Relaxed structures: W3Se2Te4

In W3Se2Te4, every W atom was replaced by Nb or Re. Each began in the structure of W3Se2Te4, and the atoms and the lattice relaxed within its symmetry.

W3Se2Te4 (P-6m2), relaxed in vdW-DF3-opt2 (Quantum ESPRESSO):
{"group": "P-6m2", "cell": {"a": 3.457, "c": 21.362}, "sites": [["Se", "2g", 0, 0, 0.0763], ["Te", "2i", "2/3", "1/3", 0.2291], ["Te", "2i", "2/3", "1/3", 0.4032], ["W", "1e", "2/3", "1/3", 0], ["W", "2g", 0, 0, 0.3162]]}

Nb3Se2Te4 (P-6m2), relaxed in rev-vdW-DF2 (VASP):
{"group": "P-6m2", "cell": {"a": 3.578, "c": 20.971}, "sites": [["Nb", "1e", "2/3", "1/3", 0], ["Nb", "2g", 0, 0, 0.318], ["Se", "2g", 0, 0, 0.078], ["Te", "2i", "2/3", "1/3", 0.2279], ["Te", "2i", "2/3", "1/3", 0.4076]]}

Nb3Se2Te4 (P-6m2), relaxed in vdW-DF3-opt2 (Quantum ESPRESSO):
{"group": "P-6m2", "cell": {"a": 3.583, "c": 20.982}, "sites": [["Nb", "1e", "2/3", "1/3", 0], ["Nb", "2g", 0, 0, 0.3177], ["Se", "2g", 0, 0, 0.0778], ["Te", "2i", "2/3", "1/3", 0.2277], ["Te", "2i", "2/3", "1/3", 0.4073]]}

Re3Se2Te4 (P-6m2), spin-polarized, unstable to distortion according to a learned potential, relaxed in rev-vdW-DF2 (VASP):
{"group": "P-6m2", "cell": {"a": 3.53, "c": 20.497}, "sites": [["Re", "1e", "2/3", "1/3", 0], ["Re", "2g", 0, 0, 0.3159], ["Se", "2g", 0, 0, 0.0744], ["Te", "2i", "2/3", "1/3", 0.2297], ["Te", "2i", "2/3", "1/3", 0.4025]]}

Re3Se2Te4 (P-6m2), held on the lattice of W3Se2Te4, relaxed in r2SCAN+rVV10 (VASP):
{"group": "P-6m2", "cell": {"a": 3.457, "c": 21.569}, "sites": [["Re", "1e", "2/3", "1/3", 0], ["Re", "2g", 0, 0, 0.3171], ["Se", "2g", 0, 0, 0.0714], ["Te", "2i", "2/3", "1/3", 0.2333], ["Te", "2i", "2/3", "1/3", 0.4012]]}

Re3Se2Te4 (P-6m2), held on the lattice of W3Se2Te4, relaxed in rev-vdW-DF2 (VASP):
{"group": "P-6m2", "cell": {"a": 3.452, "c": 21.422}, "sites": [["Re", "1e", "2/3", "1/3", 0], ["Re", "2g", 0, 0, 0.3168], ["Se", "2g", 0, 0, 0.0731], ["Te", "2i", "2/3", "1/3", 0.2307], ["Te", "2i", "2/3", "1/3", 0.4028]]}
